Trigonal FeCoRuGe from first principles

This crystal was derived from FeCo2Ge (Fm-3m) by making a 3 + 3 superlattice of Co and Ru (111) planes.

We optimised the atoms and lattice with plane-wave r2SCAN in our DFT code, keeping the symmetry. For comparison we relaxed it with the hybrid HISS (our DFT code) and PBEsol (our DFT code).

Computing times, on virtual CPUs of a shared AMD EPYC server
Method | k-points | One run
r2SCAN (our DFT code) | 9×9×3 | 2.9 min on 1 CPU
PBEsol (our DFT code) | 9×9×3 | 1.8 min on 1 CPU
TM (VASP) | 9×9×3 | not given
HISS (our DFT code) | 9×9×3 | 1.9 min on 16 CPUs
PBEsol+DMFT (w2dynamics) | 10×10×4 | not given
One run is the wall time to compute the 12-atom cell from scratch, at fixed geometry with those k-points, plus any analysis of its bands, orbitals and charges, which differs between methods. DMFT's k-points and times are for primitive cells, which can have fewer atoms, and one run covers its bands and all the iterations of its loop.

HISS tends to make a metal's bands too wide and its moments too large, so a GGA is often nearer to measurement. HISS is a doubly range-separated hybrid on PBE, with exact exchange only at middle range. The density of states is a broadened average over interpolated bands, and can be 20% or more from the value at the Fermi level itself. Bulk FeCoRuGe (3 + 3 superlattice) was computed with parallel spins. At its relaxed geometry under PBEsol, one antiparallel start ends within 15 meV per magnetic atom, so the true order is left open.

The crystal is trigonal (P3m1). Its primitive cell in extended XYZ format, in Å:
12
Lattice="4.1311 0 0 2.0656 3.5777 0 0 0 10.1389" pbc="T T T"
Fe 0 0 10.069
Fe 2.066 1.193 3.328
Fe 4.131 2.385 6.879
Ru 0 0 2.47
Ru 2.066 1.193 5.966
Ru 4.131 2.385 4.232
Co 4.131 2.385 9.303
Co 2.066 1.193 0.791
Co 0 0 7.646
Ge 4.131 2.385 1.628
Ge 0 0 5.109
Ge 2.066 1.193 8.482

Formation energy (eV/atom): r2SCAN gives −0.210, PBEsol gives −0.144
Spin moment per atom (μB): r2SCAN gives 1.26, HISS gives 1.26, PBEsol gives 1.18
Volume per atom (Å³): r2SCAN gives 12.49, HISS gives 12.45, PBEsol gives 12.21
Bulk modulus (GPa): r2SCAN gives 225, PBEsol gives 223
Density of states within 0.4 eV of E_F (states/eV per atom): r2SCAN gives 0.32, HISS gives 0.21, PBEsol gives 0.85

It has no band gap in r2SCAN. It has none in HISS either. Dynamical mean-field theory (PBEsol+DMFT in w2dynamics; U = 7.3 eV and J = 0.88 eV on Co d; U = 6.6 eV and J = 0.82 eV on Fe d; U = 4.7 eV and J = 0.62 eV on Ru d) describes the paramagnet at 600 K. Such results depend on U and J. The paramagnet is a bad metal, in which d electrons of Fe scatter too strongly to form quasiparticles, so it has no mass enhancement. It has unscreened d moments of up to 2.7 μB.

A sample of this composition has been made, with a cell that fits F-43m (quoted by Bainsla et al., 2016).

At 0 K, PBEsol finds no imaginary vibration at the zone centre.